Relaxed structures: GaAlNP

Films of GaAlNP with (11-20) faces were cut to different thicknesses. Each has the bulk's composition, and bare surfaces. Indices refer to the conventional cell of the ordered crystal (P3m1). The in-plane lattice was held at the bulk's, and all atoms relaxed.

GaAlNP (P3m1), relaxed in PBEsol (VASP):
{"group": "P3m1", "cell": {"a": 3.5, "c": 5.817}, "sites": [["Al", "1a", 0, 0, 0.9524], ["Ga", "1b", "1/3", "2/3", 0.5307], ["N", "1a", 0, 0, 0.628], ["P", "1b", "1/3", "2/3", 0.1289]]}

The (11-20) surface of GaAlNP (P3m1), 3.5 Å film, relaxed in PBEsol (VASP):
8
Lattice="5.8176 0 0 0 6.0635 0 0 0 14.7493" pbc="T T F"
P 5.01 3.265 6.003
Ga 2.976 3.288 7.012
N 2.021 4.815 7.332
Al 0.232 1.769 7.398
N 2.021 1.783 7.417
Al 0.232 4.801 7.351
Ga 2.976 0.256 7.737
P 5.01 0.234 8.747

The (11-20) surface of GaAlNP (P3m1), 5.2 Å film, relaxed in PBEsol (VASP):
12
Lattice="5.8176 0 0 0 6.0635 0 0 0 16.4987" pbc="T T F"
P 5.087 2.845 6.092
Al 0.258 4.831 6.662
N 2.054 4.965 6.756
Ga 2.975 3.34 6.861
Ga 2.618 0.065 8.249
P 5.003 0.088 8.249
N 2.135 2.073 8.249
Al 0.211 2.191 8.249
Ga 2.975 3.34 9.638
N 2.054 4.965 9.743
Al 0.258 4.831 9.836
P 5.087 2.845 10.407

The (11-20) surface of GaAlNP (P3m1), 7.0 Å film, relaxed in PBEsol (VASP):
16
Lattice="5.8176 0 0 0 6.0635 0 0 0 18.248" pbc="T T F"
P 5.077 2.911 5.952
Al 0.254 4.789 6.789
Ga 3.058 3.291 7.002
N 2.041 4.872 7.011
Al 0.236 2.142 8.002
N 2.13 2.04 8.188
Ga 2.648 0.078 8.294
P 5.033 0.089 8.319
P 5.033 3.121 9.929
Ga 2.648 3.109 9.954
N 2.13 5.072 10.06
Al 0.236 5.174 10.246
Ga 3.058 0.259 11.246
N 2.041 1.84 11.237
Al 0.254 1.758 11.459
P 5.077 5.943 12.296
